Crystal record: Ag3AlGa2Se6 (P31m)

This crystal was derived from AgAlSe2 (P3m1) by replacing 66.7% of the Al by Ga in an ordered pattern.

Our DFT code relaxed the cell in HSE06, with our DFT code's soft PAW datasets, plane waves to 420 eV, Gaussian smearing of 0.1 eV. That geometry also served for mTASK (VASP). A copy was also relaxed with r2SCAN (our DFT code) and the machine-learned potential PET-OMat-S.

Computing times, on virtual CPUs of a shared AMD EPYC server
Method | k-points | One run
HSE06 (our DFT code) | 6×6×5 | 1.9 min on 12 CPUs
HSE06 (VASP) | 3×3×2 | not given
r2SCAN (our DFT code) | 6×6×5 | 2.5 min on 1 CPU
mTASK (VASP) | 6×6×5 | not given
HISS (our DFT code) | 3×3×3 | 92 s on 2 CPUs
PET-OMat-S | n/a | under 1 s on 1 CPU
One run is the wall time to compute the 12-atom cell from scratch, at fixed geometry with those k-points, plus any analysis of its bands, orbitals and charges, which differs between methods. Semilocal runs correct the energies, forces and stresses of HSE06 (VASP) for a coarse k-mesh, and a single run's time leaves them out.

A machine-learned potential finds that this structure, once disturbed, distorts and gains at least 10 meV per atom. mTASK is a more strongly nonlocal form of the meta-GGA TASK, made for the gaps of low-dimensional materials.

Band gap (eV): HSE06 gives 1.07, r2SCAN gives 0.67, mTASK gives 1.26
Formation energy (eV/atom): HSE06 gives −0.491, r2SCAN gives −0.466, PET-OMat-S gives −0.370
Volume per atom (Å³): HSE06 gives 21.82, r2SCAN gives 21.75, PET-OMat-S gives 22.50
Harmonic-mean electron mass (m_e): r2SCAN gives 0.085, mTASK gives 0.309
Harmonic-mean hole mass (m_e): r2SCAN gives 0.46

In HSE06 the gap is indirect; the conduction edge is mainly Se s, Ga s and Ag s. Local-orbital PBEsol in the program GPAW disagrees on the band gap, giving 0.13 eV. PBEsol in our DFT code disagrees on the band gap, giving 0.14 eV.

At 0 K, PBEsol in our DFT code finds no imaginary vibration at the zone centre, though PET-OMat-S finds it unstable against strain.

Trigonal, P31m (No. 157), with a = 6.506 Å, c = 7.144 Å
Al 1a (0, 0, 0.450)
Ga 2b (1/3, 2/3, 0.465)
Se 3c (0, 0.6721, 0.644), 3c (0, 0.3308, 0.246)
Ag 3c (0, 0.6717, 0.002)

Al has 6 Se at 2.54 to 2.60 Å; Ga has 6 Se at 2.53 to 2.68 Å; Ag has 4 Se at 2.56 to 2.82 Å.